Monoclinic Ge4SSeTe2 from first principles

The starting structure is that of Ge2SeTe (R-3m), with 1/2 of the Se replaced by S in one ordered arrangement.

How was it computed?
The geometry is from rev-vdW-DF2 (Quantum ESPRESSO, 40 Ry cutoff) under symmetry constraints. Single-point runs followed with the hybrid HSE06 (VASP).

Computing times, on virtual CPUs of a shared server
Method | k-points | One run
rev-vdW-DF2 (Quantum ESPRESSO) | 3×6×2 | 3.9 min on 8 CPUs
HSE06 (VASP) | 2×4×1 | not given
One run is the wall time to compute the 16-atom cell from scratch, at fixed geometry with those k-points, plus any analysis of its bands, orbitals and charges, which differs between methods.

The HSE06 k-mesh misses a band edge, which was reached by a step of 0.40 eV along the rev-vdW-DF2 bands. Spin-orbit coupling is left out of the properties listed below, though the crystal holds Te. The formation energy's elemental references include the S8 molecule. In rev-vdW-DF2, the conduction edge lies off the points of symmetry and was only roughly located, which at times puts the electron mass 10% or more off.

What does the calculation predict?
Property | Method and value
Band gap (eV) | rev-vdW-DF2 gives 0.38, HSE06 gives 0.67
Formation energy (eV/atom) | rev-vdW-DF2 gives −0.189
Volume per atom (Å³) | rev-vdW-DF2 gives 24.62
Harmonic-mean electron mass (m_e) | rev-vdW-DF2 gives 0.176

In rev-vdW-DF2 the gap is indirect; the conduction edge is mainly Ge p. Local-orbital LDA in the program CP2K disagrees on the band gap, giving 0.09 eV.

Where are the atoms?
The crystal is monoclinic (P21/m). Its primitive cell in fractional coordinates:
a, b, c = 8.344, 4.049, 11.682 Å; α, β, γ = 90°, 93.67°, 90°
S 0.3266 0.75 0.6486
S 0.6734 0.25 0.3514
Ge 0.3941 0.75 0.3805
Ge 0.3701 0.75 0.8599
Ge 0.8943 0.75 0.8769
Ge 0.8603 0.75 0.3635
Ge 0.6299 0.25 0.1401
Ge 0.6059 0.25 0.6195
Ge 0.1397 0.25 0.6365
Ge 0.1057 0.25 0.1231
Se 0.8933 0.75 0.1185
Se 0.1067 0.25 0.8815
Te 0.8395 0.75 0.6177
Te 0.3895 0.75 0.1385
Te 0.1605 0.25 0.3823
Te 0.6105 0.25 0.8615